Monoclinic Pt2Au3Ag2 from first principles

The starting structure is a calculated one from the Alexandria database (agm005554499).

The geometry is from r2SCAN (our DFT code, 500 eV cutoff) under symmetry constraints. Single-point runs followed with the hybrid HSE06 (our DFT code). Values from PBEsol (our DFT code) and the machine-learned potential MACE-MPA-0 follow a separate relaxation.

Computing times, on virtual CPUs of a shared AMD EPYC server
Method | k-points | One run
r2SCAN (our DFT code) | 14×14×5 | 91 s on 2 CPUs
r2SCAN (VASP) | 14×14×5 | not given
PBEsol (our DFT code) | 14×14×5 | 1.7 min on 1 CPU
r2SCAN+SOC (our DFT code) | 14×14×5 | 2.5 min on 6 CPUs
OFR2 (VASP) | 14×14×5 | not given
HSE06 (our DFT code) | 13×13×5 | 69 s on 16 CPUs
HSE03 (our DFT code) | 13×13×5 | 73 s on 16 CPUs
MACE-MPA-0 | n/a | under 1 s on 1 CPU
One run is the wall time to compute the 7-atom cell from scratch, at fixed geometry with those k-points, plus any analysis of its bands, orbitals and charges, which differs between methods.

HSE06 tends to make a metal's bands too wide and its moments too large, so a GGA is often nearer to measurement. The density of states is a broadened average over interpolated bands, and can be 20% or more from the value at the Fermi level itself.

Property | r2SCAN | HSE06 | PBEsol | MACE-MPA-0
Formation energy (eV/atom) | −0.047 | n/a | −0.025 | −0.022
Volume per atom (Å³) | 16.73 | n/a | 16.25 | 17.20
Bulk modulus (GPa) | n/a | n/a | 182 | 139
Density of states at E_F (states/eV per atom) | 0.39 | 0.30 | 0.42 | n/a
Shear modulus (GPa) | n/a | n/a | 44 | 36
Debye temperature from elasticity (K) | n/a | n/a | 211 | 192
Highest phonon at Γ (cm⁻¹) | n/a | n/a | 173 | 148

It has no band gap in r2SCAN. It has none in HSE06 or HSE03 either.

At 0 K, PBEsol finds no imaginary vibration at the zone centre.

{"space_group": "C2/m (No. 12)", "abc_angstrom": [9.639, 2.833, 8.626], "angles": [90, 96.16, 90], "sites": [["Ag", "4i", 0.5766, 0, 0.2868], ["Pt", "4i", 0.2869, 0, 0.1351], ["Au", "2a", 0, 0, 0], ["Au", "4i", 0.1423, 0, 0.5821]]}